Relaxed structures: Ta2NbSbO10

The amount of N in Ta2NbSbO10 was varied, by putting it in place of one O atom (site 2 of 8) in cells of 28 and 14 atoms. In each cell the atoms and the lattice relaxed.

Ta2NbSbO10 (Cm), relaxed in r2SCAN (VASP):
{"group": "Cm", "cell": {"a": 7.714, "b": 7.676, "c": 6.83, "beta": 107.45}, "sites": [["Nb", "2a", 0.0734, 0.5, 0.7808], ["O", "2a", 0.005, 0.5, 0.4971], ["O", "2a", 0.009, 0, 0.5032], ["O", "2a", 0.1583, 0, 0.1292], ["O", "2a", 0.1616, 0.5, 0.1321], ["O", "2a", 0.34, 0.5, 0.8708], ["O", "2a", 0.341, 0, 0.8779], ["O", "4b", 0.0624, 0.2514, 0.7998], ["O", "4b", 0.4297, 0.2501, 0.2045], ["Sb", "2a", 0.4282, 0, 0.1957], ["Ta", "2a", 0.0702, 0, 0.7935], ["Ta", "2a", 0.4292, 0.5, 0.2111]]}

N substituting for O (site 2 of 8) in Ta2NbSbO10 (Cm), 5% N, spin-polarized, relaxed in r2SCAN (VASP):
28
Lattice="0.0001 7.6666 0.0005 -7.7067 -0.0003 0.2136 1.644 -3.8329 6.4584" pbc="T T T"
O -2.844 0.008 0.85
O -2.859 3.828 0.884
O -6.699 3.86 0.933
O -6.697 -0.019 0.964
Ta -0.941 0.04 1.375
O -4.656 1.909 1.455
O -0.61 1.927 1.479
Ta -4.804 3.847 1.466
Nb -1.009 3.812 1.471
O -4.623 5.764 1.47
Nb -4.86 0.007 1.555
N -0.558 5.737 1.552
O -1.384 -0.012 3.237
O -5.086 3.832 3.344
O -1.377 3.836 3.293
O -5.082 0.001 3.392
Ta -1.28 -0.007 5.136
O -1.291 -1.921 5.189
O -1.254 1.912 5.176
Ta -5.109 3.831 5.248
O -5.143 -1.921 5.291
Sb -5.15 -0.001 5.349
O -5.183 1.917 5.28
Sb -1.291 3.828 5.252
O 0.64 -0.024 5.636
O -3.189 0.015 5.742
O -3.204 3.814 5.729
O 0.667 3.849 5.669

N substituting for O (site 2 of 8) in Ta2NbSbO10 (Cm), 5% N, spin-polarized, relaxed in PBEsol (VASP):
28
Lattice="0.0005 7.6721 0.0001 -7.7168 -0.0006 0.1972 1.6597 -3.8359 6.4578" pbc="T T T"
O -2.853 0.003 0.854
O -2.869 3.837 0.875
O -6.709 3.862 0.93
O -6.71 -0.018 0.951
Ta -0.941 0.032 1.37
O -4.67 1.909 1.438
O -4.644 5.77 1.45
Nb -4.866 0.005 1.531
O -0.626 1.928 1.472
Ta -4.806 3.848 1.454
Nb -1.008 3.822 1.451
N -0.571 5.739 1.528
O -1.356 -0.027 3.239
O -5.063 3.837 3.335
O -1.36 3.853 3.28
O -5.068 -0.001 3.369
Ta -1.269 -0.009 5.141
O -1.275 -1.917 5.188
O -1.247 1.906 5.152
Ta -5.104 3.833 5.242
Sb -1.279 3.829 5.247
O -5.143 -1.928 5.276
Sb -5.141 -0.001 5.335
O -5.174 1.925 5.259
O -3.175 0.012 5.739
O 0.649 -0.018 5.655
O -3.201 3.819 5.737
O 0.686 3.846 5.673

N substituting for O (site 2 of 8) in Ta2NbSbO10 (Cm), 10% N, spin-polarized, relaxed in r2SCAN (VASP):
14
Lattice="-3.8434 -3.8304 0.1767 -3.8434 3.8302 0.1762 2.3216 0.0004 -6.5864" pbc="T T T"
O -0.502 0.041 -5.732
O -4.349 -0.029 -5.537
Ta 1.4 0.049 -5.206
O -2.067 -1.904 -4.87
Nb -2.509 -0.027 -4.931
N -2.068 1.907 -4.827
O 0.862 -0.016 -3.368
O -2.992 0.011 -3.134
O -2.899 -1.92 -1.254
O -3.017 1.913 -1.25
Sb -2.955 -0.003 -1.177
Ta -6.772 -0.008 -1.112
O -0.99 0.051 -0.781
O -4.854 -0.063 -0.63

N substituting for O (site 2 of 8) in Ta2NbSbO10 (Cm), 10% N, spin-polarized, relaxed in PBEsol (VASP):
14
Lattice="-3.8498 -3.8318 0.1688 -3.8491 3.8306 0.1677 2.3115 0.0012 -6.581" pbc="T T T"
O -0.52 0.035 -5.72
O -4.375 -0.02 -5.545
Ta 1.394 0.044 -5.206
Nb -2.525 -0.019 -4.952
O -2.102 -1.902 -4.876
N -2.1 1.906 -4.858
O 0.888 -0.029 -3.358
O -2.983 0.026 -3.145
O -2.911 -1.928 -1.276
O -3.026 1.918 -1.252
Sb -2.96 -0.005 -1.18
Ta -6.784 -0.011 -1.115
O -0.988 0.05 -0.776
O -4.869 -0.064 -0.62
